Relaxed structures: CuHgSBr

The amount of Se in CuHgSBr was varied, by putting it in place of one Br atom (site 1 of 2) in cells of 32 and 16 atoms. In each cell the atoms and the lattice relaxed.

CuHgSBr (Pmma), relaxed in PBE (VASP) (doubtful):
{"group": "Pmma", "cell": {"a": 10.12, "b": 4.118, "c": 9.644}, "sites": [["Br", "2e", 0.25, 0, 0.0286], ["Br", "2e", 0.25, 0, 0.4365], ["Cu", "4i", 0.0799, 0, 0.2135], ["Hg", "2d", 0, 0.5, 0.5], ["Hg", "2f", 0.25, 0.5, 0.7832], ["S", "4j", 0.0099, 0.5, 0.7525]]}

CuHgSBr (Pmma), relaxed in r2SCAN+D3(BJ) (VASP):
{"group": "Pmma", "cell": {"a": 10.05, "b": 4.049, "c": 9.27}, "sites": [["Br", "2e", 0.25, 0, 0.0254], ["Br", "2e", 0.25, 0, 0.4463], ["Cu", "4i", 0.0759, 0, 0.2075], ["Hg", "2d", 0, 0.5, 0.5], ["Hg", "2f", 0.25, 0.5, 0.7783], ["S", "4j", 0.0109, 0.5, 0.7588]]}

CuHgSBr (Pmma), relaxed in PBEsol (SIESTA) (doubtful: it relaxed to a cell whose proportions differ from the given one's by over 8%):
{"group": "Pmma", "cell": {"a": 9.276, "b": 4.116, "c": 9.331}, "sites": [["Br", "2e", 0.25, 0, 0.0069], ["Br", "2e", 0.25, 0, 0.4809], ["Cu", "4i", 0.1063, 0, 0.23], ["Hg", "2d", 0, 0.5, 0.5], ["Hg", "2f", 0.25, 0.5, 0.7899], ["S", "4j", 0.0099, 0.5, 0.2428]]}

Se substituting for Br (site 1 of 2) in CuHgSBr (Pmma), 12.5% Se, spin-polarized, relaxed in PBE (VASP):
{"group": "Amm2", "cell": {"a": 9.966, "b": 8.151, "c": 19.761}, "sites": [["Br", "2a", 0, 0, 0.2818], ["Br", "2a", 0, 0, 0.4835], ["Br", "2a", 0, 0, 0.7816], ["Br", "2a", 0, 0, 0.9858], ["Br", "2b", 0.5, 0, 0.0158], ["Br", "2b", 0.5, 0, 0.2196], ["Br", "2b", 0.5, 0, 0.5093], ["Cu", "4c", 0.16, 0, 0.388], ["Cu", "4c", 0.1621, 0, 0.8927], ["Cu", "4c", 0.3252, 0, 0.1045], ["Cu", "4c", 0.3636, 0, 0.6157], ["Hg", "4d", 0, 0.2432, 0.6118], ["Hg", "4e", 0.5, 0.2481, 0.8938], ["Hg", "8f", 0.2684, 0.2383, 0.7491], ["S", "8f", 0.243, 0.2468, 0.6248], ["S", "8f", 0.2586, 0.2493, 0.8734], ["Se", "2b", 0.5, 0, 0.7198]]}

Se substituting for Br (site 1 of 2) in CuHgSBr (Pmma), 12.5% Se, spin-polarized, relaxed in PBEsol (SIESTA):
{"group": "Amm2", "cell": {"a": 9.325, "b": 8.191, "c": 18.564}, "sites": [["Br", "2a", 0, 0, 0.4943], ["Br", "2a", 0, 0, 0.759], ["Br", "2a", 0, 0, 0.9945], ["Br", "2b", 0.5, 0, 0.0029], ["Br", "2b", 0.5, 0, 0.2404], ["Br", "2b", 0.5, 0, 0.5071], ["Br", "2b", 0.5, 0, 0.7422], ["Cu", "4c", 0.1365, 0, 0.377], ["Cu", "4c", 0.1428, 0, 0.8814], ["Cu", "4c", 0.3562, 0, 0.1133], ["Cu", "4c", 0.358, 0, 0.6203], ["Hg", "4d", 0, 0.2494, 0.1029], ["Hg", "4e", 0.5, 0.246, 0.3939], ["Hg", "8f", 0.2383, 0.2348, 0.2514], ["S", "8f", 0.2421, 0.2499, 0.8816], ["S", "8f", 0.2583, 0.2499, 0.6221], ["Se", "2a", 0, 0, 0.2611]]}

Se substituting for Br (site 1 of 2) in CuHgSBr (Pmma), 25% Se, relaxed in PBE (VASP):
16
Lattice="0 4.0323 0 0 0 10.0271 9.8935 0 0" pbc="T T T"
Br 2.473 0 0.357
Hg 7.42 2.016 2.053
Cu 0.913 0 2.235
Cu 4.034 0 2.235
S 5.034 2.016 2.578
S 9.807 2.016 2.578
Br 2.473 0 4.396
Hg 5.245 2.016 5.042
Hg 9.595 2.016 5.042
Se 7.42 0 5.687
S 0.052 2.016 7.517
S 4.895 2.016 7.517
Cu 6.003 0 7.707
Cu 8.838 0 7.707
Hg 2.473 2.016 7.756
Br 7.42 0 9.811

Se substituting for Br (site 1 of 2) in CuHgSBr (Pmma), 25% Se, relaxed in r2SCAN+D3(BJ) (VASP):
16
Lattice="0 3.9804 0 0 0 9.6447 9.7251 0 0" pbc="T T T"
Br 2.431 0 0.263
Hg 7.294 1.99 2.036
Cu 0.891 0 2.115
Cu 3.972 0 2.115
S 4.922 1.99 2.45
S 9.665 1.99 2.45
Br 2.431 0 4.355
Hg 5.07 1.99 4.877
Hg 9.518 1.99 4.877
Se 7.294 0 5.336
S 0.041 1.99 7.316
S 4.821 1.99 7.316
Cu 5.936 0 7.351
Cu 8.652 0 7.351
Hg 2.431 1.99 7.482
Br 7.294 0 9.469

Se substituting for Br (site 1 of 2) in CuHgSBr (Pmma), 25% Se, relaxed in PBEsol (SIESTA):
16
Lattice="0 3.9778 0 0 0 9.1621 9.5615 0 0" pbc="T T T"
Br 2.39 0 0.153
Hg 7.171 1.989 1.81
Cu 1.053 0 2.192
Cu 3.728 0 2.192
S 0.021 1.989 2.293
S 4.76 1.989 2.293
Br 2.39 0 4.456
Se 7.171 0 4.677
Hg 4.988 1.989 4.703
Hg 9.354 1.989 4.703
Cu 5.819 0 6.705
Cu 8.523 0 6.705
Hg 2.39 1.989 7.159
S 4.8 1.989 7.155
S 9.542 1.989 7.155
Br 7.171 0 8.948
